Relaxed structures: V3Cu2

In V3Cu2, every V atom was replaced by Ti, Nb or Ta. Each began in the structure of V3Cu2, and the atoms and the lattice relaxed within its symmetry.

Nb3Cu2 (I4/mmm), held on the lattice of V3Cu2, relaxed in r2SCAN:
{"group": "I4/mmm", "cell": {"a": 3.012, "c": 13.827}, "sites": [["Cu", "4e", 0, 0, 0.2099], ["Nb", "2a", 0, 0, 0], ["Nb", "4e", 0, 0, 0.3918]]}

Nb3Cu2 (I4/mmm), held on the lattice of V3Cu2, relaxed in PBEsol:
{"group": "I4/mmm", "cell": {"a": 2.996, "c": 13.743}, "sites": [["Cu", "4e", 0, 0, 0.2097], ["Nb", "2a", 0, 0, 0], ["Nb", "4e", 0, 0, 0.392]]}
